Sm3Ru4Fe4B6 (Fmmm)

The starting structure is that of La3Ru8B6 (Fmmm), with La replaced by Sm, and the Ru on one of its sites replaced by Fe.

Method
VASP relaxed the atoms and the lattice in PBE, with PBE PAW potentials (B, Fe_pv, Ru_pv, Sm_3), a 520 eV cutoff, Gaussian smearing of 0.1 eV and 6×6×6 k-points along the computed cell's own vectors. The spins are collinear and spin–orbit coupling is left out, so no moment has an orbital part. An atom's moment is the part within a sphere round it, so the atoms' moments needn't add up to the cell's. In a test, such moments on V to Ni lay typically 0.2 to 0.4 μB from measured ordered moments. In a test, a search of spin orders like the one below ended with antiparallel spins for three in four known antiferromagnets, and with parallel ones for seven in eight ferromagnets.

Computing times, on virtual CPUs of a shared server
Method | k-points | Work | Runs | Total CPU time
PBE (VASP) | 6×6×6 | 1 cell of 17 atoms, relaxed | 8 | 5.8 h
A total includes any relaxation, mostly from another method's geometry, and further runs for band edges, spin states, other properties or references, whose cells and meshes can differ.

The 4f electrons of Sm are frozen in the core, as in Sm³⁺, so no computed moment includes theirs. By Hund's rules the free ion has 0.71 μB, from spin and orbit together, and a crystal's field can lower that. The PBE formation energy is against the pure elements, each relaxed by the same method, and has no fitted corrections. In a test on known compounds, such values lay typically 0.05 eV per atom from measured enthalpies, and over 0.18 in one case of ten. It doesn't show whether the crystal is stable against other compounds.

Structure
The crystal is orthorhombic (Fmmm). Its 17-atom cell in extended XYZ format, in Å:
17
Lattice="5.2716 0 0 -2.6358 -4.8724 0 -2.6358 0 -8.6124" pbc="T T T"
B 0 -3.181 0
B 2.636 -1.691 0
B 2.636 -1.564 -2.917
B 0 -3.308 -2.917
B -2.636 -3.308 -5.695
B 0 -1.564 -5.695
Fe -1.318 -2.436 -1.464
Fe 1.318 -2.436 -7.148
Fe -1.318 -2.436 -7.148
Fe 1.318 -2.436 -1.464
Ru 2.636 0 -1.468
Ru 0 0 -7.144
Ru 1.318 -2.436 -4.306
Ru -1.318 -2.436 -4.306
Sm 0 0 0
Sm 0 0 -3.151
Sm 2.636 0 -5.461

Spin moments in μB, without the 4f electrons of Sm, in the same order of atoms:
PBE: 0.00 0.00 −0.02 −0.02 0.02 0.02 1.52 −1.52 −1.52 1.52 0.08 −0.08 0.00 0.00 0.00 −0.06 0.06

Results
Property | Method and value
Net spin moment of the 17-atom cell, without the 4f electrons of Sm | PBE gives 0.00 μB
Formation energy | PBE gives −0.383 eV/atom
Volume | PBE gives 13.01 Å³ per atom

In PBE the state given has antiparallel spins that cancel, and no gap or one of under 0.1 eV. Its spins started with sizes of 3 μB on Fe. The crystal was first relaxed from a start with parallel spins, and two other patterns of signs were then tried at that geometry. The lower lay 14 meV per atom of Fe below the first state, so it was relaxed in its turn and is the one given. The first had parallel spins, with a net moment of 5.54 μB for this cell. An order that wasn't tried may lie lower. The relaxation kept the symmetry of the atoms and their starting spins. Any distortions of under 0.02 Å were then averaged out.